Relaxed structures: SiO2

Biaxial strain was applied to SiO2 in the (001) plane. Positive strain is tensile. The atoms and the rest of the lattice relaxed, so that the only stress is the imposed one.

SiO2 (C2221), relaxed in PBEsol (SIESTA):
{"group": "C222_1", "cell": {"a": 4.669, "b": 8.713, "c": 7.972}, "sites": [["O", "4a", 0.2236, 0, 0], ["O", "4b", 0, 0.362, 0.75], ["O", "8c", 0.1227, 0.293, 0.0692], ["Si", "8c", 0.1305, 0.3395, 0.5634]]}

SiO2 (C2221), -2% biaxial strain in the (001) plane, relaxed in r2SCAN (VASP) (doubtful):
{"group": "C222_1", "cell": {"a": 4.844, "b": 8.668, "c": 8.209}, "sites": [["O", "4a", 0.215, 0.5, 0.5], ["O", "4b", 0, 0.3491, 0.75], ["O", "8c", 0.1604, 0.2895, 0.051], ["Si", "8c", 0.0967, 0.3368, 0.5638]]}

SiO2 (C2221), -2% biaxial strain in the (001) plane, relaxed in PBEsol (SIESTA):
{"group": "C222_1", "cell": {"a": 4.575, "b": 8.539, "c": 8.004}, "sites": [["O", "4a", 0.2054, 0, 0], ["O", "4b", 0, 0.3655, 0.75], ["O", "8c", 0.1247, 0.2999, 0.0699], ["Si", "8c", 0.1336, 0.3402, 0.5647]]}

SiO2 (C2221), -1% biaxial strain in the (001) plane, relaxed in r2SCAN (VASP):
{"group": "C222_1", "cell": {"a": 4.894, "b": 8.756, "c": 8.205}, "sites": [["O", "4a", 0.2025, 0.5, 0.5], ["O", "4b", 0, 0.3472, 0.75], ["O", "8c", 0.1595, 0.2851, 0.0499], ["Si", "8c", 0.0942, 0.3364, 0.5633]]}

SiO2 (C2221), -1% biaxial strain in the (001) plane, relaxed in PBEsol (SIESTA):
{"group": "C222_1", "cell": {"a": 4.621, "b": 8.626, "c": 7.987}, "sites": [["O", "4a", 0.2142, 0, 0], ["O", "4b", 0, 0.3639, 0.75], ["O", "8c", 0.1238, 0.2965, 0.0696], ["Si", "8c", 0.1321, 0.3399, 0.564]]}

SiO2 (C2221), +1% biaxial strain in the (001) plane, relaxed in PBEsol (SIESTA):
{"group": "C222_1", "cell": {"a": 4.715, "b": 8.8, "c": 7.959}, "sites": [["O", "4a", 0.2333, 0, 0], ["O", "4b", 0, 0.3601, 0.75], ["O", "8c", 0.1212, 0.2892, 0.0687], ["Si", "8c", 0.1288, 0.3391, 0.5628]]}

SiO2 (C2221), +2% biaxial strain in the (001) plane, relaxed in r2SCAN (VASP) (doubtful):
{"group": "C222_1", "cell": {"a": 5.042, "b": 9.022, "c": 8.223}, "sites": [["O", "4a", 0.1535, 0.5, 0.5], ["O", "4b", 0, 0.3404, 0.75], ["O", "8c", 0.1578, 0.2686, 0.0447], ["Si", "8c", 0.0831, 0.3351, 0.562]]}

SiO2 (C2221), +2% biaxial strain in the (001) plane, relaxed in PBE (ABINIT):
{"group": "C222_1", "cell": {"a": 5.15, "b": 9.083, "c": 8.397}, "sites": [["O", "4a", 0.1278, 0.5, 0.5], ["O", "4b", 0, 0.3386, 0.75], ["O", "8c", 0.1818, 0.2688, 0.0359], ["Si", "8c", 0.0643, 0.3345, 0.5618]]}

SiO2 (C2221), +2% biaxial strain in the (001) plane, relaxed in PBEsol (SIESTA):
{"group": "C222_1", "cell": {"a": 4.762, "b": 8.888, "c": 7.951}, "sites": [["O", "4a", 0.2441, 0, 0], ["O", "4b", 0, 0.3578, 0.75], ["O", "8c", 0.12, 0.2853, 0.0681], ["Si", "8c", 0.1268, 0.3387, 0.5622]]}

SiO2 (C2221), +2% biaxial strain in the (001) plane, other dimensions held, relaxed in r2SCAN (VASP):
{"group": "C222_1", "cell": {"a": 5.042, "b": 9.022, "c": 8.205}, "sites": [["O", "4a", 0.1551, 0.5, 0.5], ["O", "4b", 0, 0.3403, 0.75], ["O", "8c", 0.1558, 0.2684, 0.0454], ["Si", "8c", 0.0846, 0.3351, 0.5619]]}

SiO2 (C2221), +2% biaxial strain in the (001) plane, other dimensions held, relaxed in PBE (ABINIT):
{"group": "C222_1", "cell": {"a": 5.15, "b": 9.083, "c": 8.398}, "sites": [["O", "4a", 0.1276, 0.5, 0.5], ["O", "4b", 0, 0.3388, 0.75], ["O", "8c", 0.1838, 0.2694, 0.0354], ["Si", "8c", 0.0633, 0.3346, 0.5618]]}

SiO2 (C2221), +2% biaxial strain in the (001) plane, other dimensions held, relaxed in PBEsol (SIESTA):
{"group": "C222_1", "cell": {"a": 4.762, "b": 8.888, "c": 7.975}, "sites": [["O", "4a", 0.2458, 0, 0], ["O", "4b", 0, 0.3575, 0.75], ["O", "8c", 0.1219, 0.2856, 0.0674], ["Si", "8c", 0.1254, 0.3387, 0.5622]]}
